Relaxed structures: ScTe

In ScTe, one Sc atom in 24 was replaced by V, Nb or W. All runs used one cell of 48 atoms, in which the atoms and the lattice relaxed.

V substituting for Sc in ScTe (P63/mmc), 1 in 24, spin-polarized, relaxed in r2SCAN:
{"group": "R-3", "cell": {"a": 14.406, "c": 20.528}, "sites": [["Sc", "3b", 0, 0, 0.5], ["Sc", "6c", 0, 0, 0.1658], ["Sc", "6c", 0, 0, 0.3338], ["Sc", "9d", 0, 0.5, 0.5], ["Sc", "9e", 0, 0.5, 0], ["Sc", "18f", 0.0024, 0.5019, 0.8323], ["Sc", "18f", 0.0038, 0.5017, 0.3333], ["Te", "18f", 0.0001, 0.6663, 0.9166], ["Te", "18f", 0.0003, 0.166, 0.2496], ["Te", "18f", 0.0008, 0.1653, 0.9195], ["Te", "18f", 0.0011, 0.8336, 0.4175], ["V", "3a", 0, 0, 0]]}

V substituting for Sc in ScTe (P63/mmc), 1 in 24, spin-polarized, relaxed in PBEsol:
{"group": "R-3", "cell": {"a": 13.989, "c": 20.744}, "sites": [["Sc", "3b", 0, 0, 0.5], ["Sc", "6c", 0, 0, 0.1649], ["Sc", "6c", 0, 0, 0.335], ["Sc", "9d", 0, 0.5, 0.5], ["Sc", "9e", 0, 0.5, 0], ["Sc", "18f", 0.0041, 0.5015, 0.3328], ["Sc", "18f", 0.0046, 0.5033, 0.832], ["Te", "18f", 0, 0.8348, 0.7501], ["Te", "18f", 0.0001, 0.6671, 0.25], ["Te", "18f", 0.0016, 0.1646, 0.9202], ["Te", "18f", 0.0017, 0.8332, 0.4182], ["V", "3a", 0, 0, 0]]}

Nb substituting for Sc in ScTe (P63/mmc), 1 in 24, relaxed in r2SCAN:
{"group": "R-3", "cell": {"a": 14.265, "c": 20.809}, "sites": [["Nb", "3a", 0, 0, 0], ["Sc", "3b", 0, 0, 0.5], ["Sc", "6c", 0, 0, 0.1708], ["Sc", "6c", 0, 0, 0.3343], ["Sc", "9d", 0, 0.5, 0.5], ["Sc", "9e", 0, 0.5, 0], ["Sc", "18f", 0.0019, 0.5007, 0.8345], ["Sc", "18f", 0.0095, 0.5051, 0.667], ["Te", "18f", 0, 0.6679, 0.9166], ["Te", "18f", 0.0002, 0.1619, 0.9148], ["Te", "18f", 0.0021, 0.1693, 0.5835], ["Te", "18f", 0.0024, 0.833, 0.7475]]}

Nb substituting for Sc in ScTe (P63/mmc), 1 in 24, relaxed in PBEsol:
{"group": "R-3", "cell": {"a": 13.854, "c": 21.068}, "sites": [["Nb", "3a", 0, 0, 0], ["Sc", "3b", 0, 0, 0.5], ["Sc", "6c", 0, 0, 0.1733], ["Sc", "6c", 0, 0, 0.3349], ["Sc", "9d", 0, 0.5, 0.5], ["Sc", "9e", 0, 0.5, 0], ["Sc", "18f", 0.0025, 0.5004, 0.835], ["Sc", "18f", 0.0131, 0.507, 0.6671], ["Te", "18f", 0.0001, 0.3319, 0.0833], ["Te", "18f", 0.0002, 0.16, 0.9138], ["Te", "18f", 0.0032, 0.1705, 0.5836], ["Te", "18f", 0.0036, 0.8326, 0.7465]]}

W substituting for Sc in ScTe (P63/mmc), 1 in 24, relaxed in r2SCAN:
{"group": "R-3", "cell": {"a": 14.303, "c": 20.645}, "sites": [["Sc", "3b", 0, 0, 0.5], ["Sc", "6c", 0, 0, 0.1676], ["Sc", "6c", 0, 0, 0.3347], ["Sc", "9d", 0, 0.5, 0.5], ["Sc", "9e", 0, 0.5, 0], ["Sc", "18f", 0.0034, 0.5021, 0.6671], ["Sc", "18f", 0.004, 0.5024, 0.8332], ["Te", "18f", 0.0003, 0.6663, 0.5832], ["Te", "18f", 0.0005, 0.1684, 0.5826], ["Te", "18f", 0.0009, 0.1614, 0.9184], ["Te", "18f", 0.0015, 0.834, 0.7485], ["W", "3a", 0, 0, 0]]}

W substituting for Sc in ScTe (P63/mmc), 1 in 24, relaxed in PBEsol:
{"group": "R-3", "cell": {"a": 13.821, "c": 21.075}, "sites": [["Sc", "3b", 0, 0, 0.5], ["Sc", "6c", 0, 0, 0.1721], ["Sc", "6c", 0, 0, 0.3364], ["Sc", "9d", 0, 0.5, 0.5], ["Sc", "9e", 0, 0.5, 0], ["Sc", "18f", 0.0058, 0.5023, 0.8342], ["Sc", "18f", 0.0099, 0.5058, 0.6676], ["Te", "18f", 0.0004, 0.6679, 0.9167], ["Te", "18f", 0.0013, 0.1589, 0.9161], ["Te", "18f", 0.0021, 0.1708, 0.5824], ["Te", "18f", 0.0037, 0.8339, 0.7465], ["W", "3a", 0, 0, 0]]}
